Computed properties of BaTaAsO2 (P4/mmm)

This crystal was built from BaTaNO2 (P4/mmm) by replacing N by As.

How was it computed?
VASP relaxed the cell in r2SCAN, with PBE PAW potentials (O, As, Ba_sv_GW, Ta_pv), a 520 eV cutoff, Gaussian smearing of 0.1 eV. A copy was also relaxed with PBEsol (VASP), the machine-learned potential SevenNet-l3i5 and TPSS (VASP).

Computing times, on virtual CPUs of a shared Intel Xeon server
Method | k-points | One run
r2SCAN (VASP) | 9×9×9 | not given
r2SCAN (GPAW) | 9×9×9 | 2.4 min on 8 CPUs
PBEsol (VASP) | 9×9×9 | not given
TPSS (VASP) | 9×9×9 | not given
HSEsol (VASP) | 5×5×5 | not given
SevenNet-l3i5 | n/a | under 1 s on 1 CPU
One run is the wall time to compute the 5-atom cell from scratch, at fixed geometry with those k-points, plus any analysis of its bands, orbitals and charges, which differs between methods.

A machine-learned potential finds that this structure, once disturbed, distorts and gains at least 157 meV per atom. The density of states is a broadened average over interpolated bands, and can be 20% or more from the value at the Fermi level itself.

Where are the atoms?
data_BaTaAsO2
_symmetry_space_group_name_H-M 'P4/mmm'
_symmetry_Int_Tables_number 123
_cell_length_a 4.204
_cell_length_b 4.204
_cell_length_c 5.086
_cell_angle_alpha 90
_cell_angle_beta 90
_cell_angle_gamma 90
loop_
_atom_site_label
_atom_site_fract_x
_atom_site_fract_y
_atom_site_fract_z
As1 0.5 0.5 0
O1 0 0.5 0.5
Ba1 0 0 0
Ta1 0.5 0.5 0.5

What does the calculation predict?
Property | r2SCAN | PBEsol | SevenNet-l3i5 | TPSS
Formation energy (eV/atom) | −2.052 | −1.898 | −1.802 | −1.854
Volume per atom (Å³) | 17.98 | 17.67 | 17.94 | 18.14
Bulk modulus (GPa) | n/a | 133 | 133 | n/a
Density of states at E_F (states/eV per atom) | 0.17 | 0.22 | n/a | 0.19
Shear modulus (GPa) | n/a | 74 | 66 | n/a
Debye temperature from elasticity (K) | n/a | 386 | 367 | n/a
Highest phonon at Γ (cm⁻¹) | n/a | n/a | 340 | n/a

It has no band gap in r2SCAN, and the states at the Fermi level are mainly As p and Ta d.

What is known of its stability?
At 0 K, local-orbital PBEsol in the program CP2K finds it unstable, with imaginary vibration at the zone centre (down to 200i cm⁻¹).